Relaxed structures: ScPt3

In ScPt3, every Sc atom was replaced by Zn, Y or Lu. Each began in the structure of ScPt3, and the atoms and the lattice relaxed within its symmetry.

ScPt3 (Pm-3m), relaxed in r2SCAN (VASP):
{"group": "Pm-3m", "cell": {"a": 3.983}, "sites": [["Pt", "3c", 0, 0.5, 0.5], ["Sc", "1a", 0, 0, 0]]}

ScPt3 (Pm-3m), relaxed in optB88-vdW (CP2K):
{"group": "Pm-3m", "cell": {"a": 4.008}, "sites": [["Pt", "3c", 0, 0.5, 0.5], ["Sc", "1a", 0, 0, 0]]}

ZnPt3 (Pm-3m), relaxed in optB88-vdW (CP2K):
{"group": "Pm-3m", "cell": {"a": 3.941}, "sites": [["Pt", "3c", 0, 0.5, 0.5], ["Zn", "1a", 0, 0, 0]]}

YPt3 (Pm-3m), relaxed in optB88-vdW (CP2K):
{"group": "Pm-3m", "cell": {"a": 4.125}, "sites": [["Pt", "3c", 0, 0.5, 0.5], ["Y", "1a", 0, 0, 0]]}

LuPt3 (Pm-3m), relaxed in LDA (GPAW):
{"group": "Pm-3m", "cell": {"a": 3.992}, "sites": [["Lu", "1a", 0, 0, 0], ["Pt", "3c", 0, 0.5, 0.5]]}

LuPt3 (Pm-3m), relaxed in r2SCAN (VASP):
{"group": "Pm-3m", "cell": {"a": 4.059}, "sites": [["Lu", "1a", 0, 0, 0], ["Pt", "3c", 0, 0.5, 0.5]]}

LuPt3 (Pm-3m), relaxed in optB88-vdW (CP2K):
{"group": "Pm-3m", "cell": {"a": 4.082}, "sites": [["Lu", "1a", 0, 0, 0], ["Pt", "3c", 0, 0.5, 0.5]]}

LuPt3 (Pm-3m), held on the lattice of ScPt3, relaxed in PBEsol (VASP):
{"group": "Pm-3m", "cell": {"a": 3.953}, "sites": [["Lu", "1a", 0, 0, 0], ["Pt", "3c", 0, 0.5, 0.5]]}

LuPt3 (Pm-3m), held on the lattice of ScPt3, relaxed in LDA (GPAW):
{"group": "Pm-3m", "cell": {"a": 3.92}, "sites": [["Lu", "1a", 0, 0, 0], ["Pt", "3c", 0, 0.5, 0.5]]}

LuPt3 (Pm-3m), held on the lattice of ScPt3, relaxed in optB88-vdW (CP2K):
{"group": "Pm-3m", "cell": {"a": 4.007}, "sites": [["Lu", "1a", 0, 0, 0], ["Pt", "3c", 0, 0.5, 0.5]]}
